Computed properties of CuYCl4 (P2/m)

CuYCl4 was built from CuInI4 (P2/m; itself made from PbI2 by substitution) by replacing I by Cl, then replacing In by Y.

How was it computed?
PBE+D3(BJ): plane-wave DFT, gave the structure
HSEsol: hybrid DFT, at the PBE+D3(BJ) geometry
PET-OMAD-S+D3(BJ): machine-learned potential, relaxed for itself
r2SCAN: meta-GGA DFT, at the PBE+D3(BJ) geometry

Computing times, on virtual CPUs of a shared Intel Xeon (Granite Rapids) server
Method | k-points | One run
PBE+D3(BJ) | 5×7×4 | 58 s on 1 CPU
r2SCAN | 5×7×4 | 35 s on 1 CPU
HSEsol | 3×4×3 | 4.1 min on 1 CPU
PET-OMAD-S+D3(BJ) | n/a | under 1 s on 1 CPU
One run is the wall time to compute the 6-atom cell from scratch, at fixed geometry with those k-points, plus any analysis of its bands, orbitals and charges, which differs between methods.

A machine-learned potential finds that this structure, once disturbed, distorts and gains at least 40 meV per atom.

Where are the atoms?
The crystal is monoclinic, P2/m (No. 10), with a = 5.974 Å, b = 3.825 Å, c = 6.339 Å, β = 95.7°. Its sites are Cu 1b (0, 1/2, 0); Y 1c (0, 0, 1/2); Cl 2n (0.266, 1/2, 0.671), 2m (0.226, 0, 0.168). Y has 6 Cl at 2.61 to 2.65 Å; Cu has 6 Cl at 2.52 to 2.75 Å.

What does the calculation predict?
Property | Method and value
Band gap (eV) | PBE+D3(BJ) gives 1.23, HSEsol gives 2.85, r2SCAN gives 1.45
Formation energy (eV/atom) | PBE+D3(BJ) gives −1.683, PET-OMAD-S+D3(BJ) gives −1.669
Volume per atom (Å³) | PBE+D3(BJ) gives 24.02, PET-OMAD-S+D3(BJ) gives 22.05
Highest TO phonon at Γ (cm⁻¹) | PBE+D3(BJ) gives 274, PET-OMAD-S+D3(BJ) gives 284

In PBE+D3(BJ) the gap is nearly direct; the valence edge is mainly Cu d; the conduction edge is mainly Y d.

What is known of its stability?
At 0 K, PBE+D3(BJ) finds it unstable, with imaginary vibration at the zone centre (down to 53i cm⁻¹).